Crystal record: NbBrCl (P3m1)

NbBrCl was modelled from VBrCl (P3m1) by replacing V by Nb.

Our DFT code relaxed the cell in r2SCAN+D3(BJ), with our DFT code's soft PAW datasets, plane waves to 500 eV, Gaussian smearing of 0.1 eV. A copy was also relaxed with the hybrid HSE06+D3(BJ) (our DFT code) and rVV10 (our DFT code).

Computing times, on virtual CPUs of a shared Intel Xeon server
Method | k-points | One run
r2SCAN+D3(BJ) (our DFT code) | 12×12×7 | 61 s on 1 CPU
rVV10 (our DFT code) | 12×12×7 | 41 s on 1 CPU
r2SCAN+rVV10 (VASP) | 12×12×7 | not given
mTASK (VASP) | 12×12×7 | not given
HSE06+D3(BJ) (our DFT code) | 11×11×7 | 2.2 min on 4 CPUs
RPA@r2SCAN (VASP) | n/a | not given
PBEsol+DMFT (w2dynamics) | 18×18×8 | not given
One run is the wall time to compute the 3-atom cell from scratch, at fixed geometry with those k-points, plus any analysis of its bands, orbitals and charges, which differs between methods. The RPA's time for a cell covers about twenty starts of its program, on the primitive cell and several k-meshes, which count as one run. DMFT's k-points and times are for primitive cells, which can have fewer atoms, and one run covers its bands and all the iterations of its loop.

The cell's proportions changed by 34% as it relaxed. A machine-learned potential finds that this structure, once disturbed, distorts and gains at least 67 meV per atom. The formation energy's elemental references include the Br2 molecule. HSE06+D3(BJ) (our DFT code): In tests on layered crystals, this functional made a layer's own lattice about 1% too small, and put the layers about 3% too close. HSE06+D3(BJ) tends to make a metal's bands too wide and its moments too large, so a GGA is often nearer to measurement. The density of states is a broadened average over interpolated bands, and can be 20% or more from the value at the Fermi level itself.

The crystal is trigonal (P3m1). Its primitive cell in extended XYZ format, in Å:
3
Lattice="3.2633 0 0 -1.6316 2.8261 0 0 0 6.8438" pbc="T T T"
Cl 1.632 0.942 5.136
Nb 0 0 0.023
Br 0 1.884 1.903

At 0 K, r2SCAN+D3(BJ) finds no imaginary vibration at the zone centre. The RPA's numerical error is about 5 meV per atom in a crystal with a clear gap and 15 in one without (40 in a magnetic metal), or at times three times that, so it doesn't resolve smaller differences. In RPA@r2SCAN (VASP), at the r2SCAN+D3(BJ) geometry, this crystal's formation energy from the elements is −1.015 eV/atom.

Property | r2SCAN+D3(BJ) | HSE06+D3(BJ) | rVV10
Formation energy (eV/atom) | −1.102 | −1.016 | −1.026
Volume per atom (Å³) | 21.04 | 19.80 | 21.73
Bulk modulus (GPa) | n/a | 54 | 42
Density of states at E_F (states/eV per atom) | 0.44 | 0.34 | 0.49
Shear modulus (GPa) | n/a | n/a | 15
Highest phonon at Γ (cm⁻¹) | 306 | 324 | 286

It has no band gap in r2SCAN+D3(BJ), and the states at the Fermi level are mainly Nb d. It has none in HSE06+D3(BJ) either. Local-orbital LDA in the program SIESTA disagrees on the formation energy, giving −1.427 eV/atom. Dynamical mean-field theory (PBEsol+DMFT in w2dynamics; U = 3.1 eV and J = 0.48 eV on Nb d; a static U of 3 eV on Br p and 4 eV on Cl p) describes the paramagnet at 600 K. Such results depend on U and J, and some true Mott insulators stay metals. The paramagnet is a Fermi liquid. It has a mass enhancement of 1.2 and no large unscreened d moment.